Relaxed structures: Fe2Co2Cu5Au3

Biaxial strain was applied to Fe2Co2Cu5Au3 in the (001) plane. Positive strain is tensile. Indices refer to the conventional cell of the ordered crystal (Cm). The atoms and the rest of the lattice relaxed, so that the only stress is the imposed one.

Fe2Co2Cu5Au3 (Cm), -0.5% biaxial strain in the (001) plane, spin-polarized, relaxed in PBEsol:
{"group": "Cm", "cell": {"a": 7.015, "b": 7.719, "c": 5.908, "beta": 107.21}, "sites": [["Au", "2a", 0.0031, 0, 0.0088], ["Au", "4b", 0.4152, 0.2444, 0.6623], ["Co", "4b", 0.2586, 0.2501, 0.0333], ["Cu", "2a", 0, 0.5, 0.0021], ["Cu", "2a", 0.1626, 0, 0.6558], ["Cu", "2a", 0.1666, 0.5, 0.664], ["Cu", "2a", 0.3243, 0.5, 0.3326], ["Cu", "2a", 0.3423, 0, 0.3318], ["Fe", "4b", 0.0768, 0.2546, 0.3068]]}

Fe2Co2Cu5Au3 (Cm), -0.5% biaxial strain in the (001) plane, spin-polarized, relaxed in r2SCAN:
{"group": "Cm", "cell": {"a": 7.384, "b": 7.76, "c": 5.819, "beta": 108.45}, "sites": [["Au", "2a", 0.4971, 0, 0.9886], ["Au", "4b", 0.0856, 0.2433, 0.3407], ["Co", "4b", 0.2422, 0.25, 0.9691], ["Cu", "2a", 0.1587, 0, 0.671], ["Cu", "2a", 0.1752, 0.5, 0.6671], ["Cu", "2a", 0.333, 0.5, 0.3331], ["Cu", "2a", 0.3355, 0, 0.3386], ["Cu", "2a", 0.4994, 0.5, 0.9987], ["Fe", "4b", 0.4228, 0.2581, 0.6917]]}

Fe2Co2Cu5Au3 (Cm), -1% biaxial strain in the (001) plane, spin-polarized, relaxed in PBEsol:
{"group": "Cm", "cell": {"a": 6.979, "b": 7.681, "c": 5.94, "beta": 107.01}, "sites": [["Au", "2a", 0.0031, 0, 0.0084], ["Au", "4b", 0.4152, 0.2443, 0.6624], ["Co", "4b", 0.2586, 0.2501, 0.0334], ["Cu", "2a", 0.0001, 0.5, 0.0023], ["Cu", "2a", 0.1622, 0, 0.6556], ["Cu", "2a", 0.1668, 0.5, 0.6637], ["Cu", "2a", 0.3245, 0.5, 0.3325], ["Cu", "2a", 0.3421, 0, 0.3318], ["Fe", "4b", 0.0769, 0.2542, 0.3071]]}

Fe2Co2Cu5Au3 (Cm), -1% biaxial strain in the (001) plane, spin-polarized, relaxed in r2SCAN:
{"group": "Cm", "cell": {"a": 7.347, "b": 7.721, "c": 5.856, "beta": 108.22}, "sites": [["Au", "2a", 0.4973, 0, 0.9893], ["Au", "4b", 0.0856, 0.2432, 0.3406], ["Co", "4b", 0.2421, 0.25, 0.9686], ["Cu", "2a", 0.1591, 0, 0.6709], ["Cu", "2a", 0.1747, 0.5, 0.6671], ["Cu", "2a", 0.3329, 0.5, 0.3336], ["Cu", "2a", 0.3358, 0, 0.3386], ["Cu", "2a", 0.4993, 0.5, 0.9986], ["Fe", "4b", 0.4228, 0.2577, 0.6917]]}

Fe2Co2Cu5Au3 (Cm), -1.5% biaxial strain in the (001) plane, spin-polarized, relaxed in PBEsol:
{"group": "Cm", "cell": {"a": 6.944, "b": 7.642, "c": 5.972, "beta": 106.82}, "sites": [["Au", "2a", 0.003, 0, 0.0079], ["Au", "4b", 0.4152, 0.2442, 0.6625], ["Co", "4b", 0.2586, 0.2502, 0.0335], ["Cu", "2a", 0.0001, 0.5, 0.0025], ["Cu", "2a", 0.1617, 0, 0.6553], ["Cu", "2a", 0.1671, 0.5, 0.6633], ["Cu", "2a", 0.3247, 0.5, 0.3324], ["Cu", "2a", 0.3419, 0, 0.3318], ["Fe", "4b", 0.0769, 0.2538, 0.3074]]}

Fe2Co2Cu5Au3 (Cm), -1.5% biaxial strain in the (001) plane, spin-polarized, relaxed in r2SCAN:
{"group": "Cm", "cell": {"a": 7.309, "b": 7.682, "c": 5.892, "beta": 107.99}, "sites": [["Au", "2a", 0.4975, 0, 0.9899], ["Au", "4b", 0.0855, 0.2432, 0.3405], ["Co", "4b", 0.242, 0.2499, 0.9681], ["Cu", "2a", 0.1595, 0, 0.6709], ["Cu", "2a", 0.1744, 0.5, 0.6672], ["Cu", "2a", 0.3327, 0.5, 0.334], ["Cu", "2a", 0.3361, 0, 0.3387], ["Cu", "2a", 0.4992, 0.5, 0.9985], ["Fe", "4b", 0.4228, 0.2574, 0.6917]]}

Fe2Co2Cu5Au3 (Cm), -1.5% biaxial strain in the (001) plane, other dimensions held, spin-polarized, relaxed in PBEsol:
{"group": "Cm", "cell": {"a": 6.944, "b": 7.642, "c": 5.866, "beta": 107.16}, "sites": [["Au", "2a", 0.0034, 0, 0.0089], ["Au", "4b", 0.4152, 0.2444, 0.6625], ["Co", "4b", 0.2583, 0.2503, 0.0323], ["Cu", "2a", 0.1622, 0, 0.655], ["Cu", "2a", 0.1667, 0.5, 0.6642], ["Cu", "2a", 0.3243, 0.5, 0.3327], ["Cu", "2a", 0.3424, 0, 0.3318], ["Cu", "2a", 0.4998, 0, 0.0022], ["Fe", "4b", 0.0771, 0.2545, 0.3078]]}

Fe2Co2Cu5Au3 (Cm), -1.5% biaxial strain in the (001) plane, other dimensions held, spin-polarized, relaxed in r2SCAN:
{"group": "Cm", "cell": {"a": 7.309, "b": 7.682, "c": 5.773, "beta": 108.41}, "sites": [["Au", "2a", 0.4967, 0, 0.9884], ["Au", "4b", 0.0855, 0.2432, 0.3405], ["Co", "4b", 0.2424, 0.2502, 0.9698], ["Cu", "2a", 0.1586, 0, 0.6709], ["Cu", "2a", 0.1751, 0.5, 0.667], ["Cu", "2a", 0.3327, 0.5, 0.3326], ["Cu", "2a", 0.336, 0, 0.3397], ["Cu", "2a", 0.4997, 0.5, 0.9986], ["Fe", "4b", 0.4226, 0.2579, 0.6911]]}
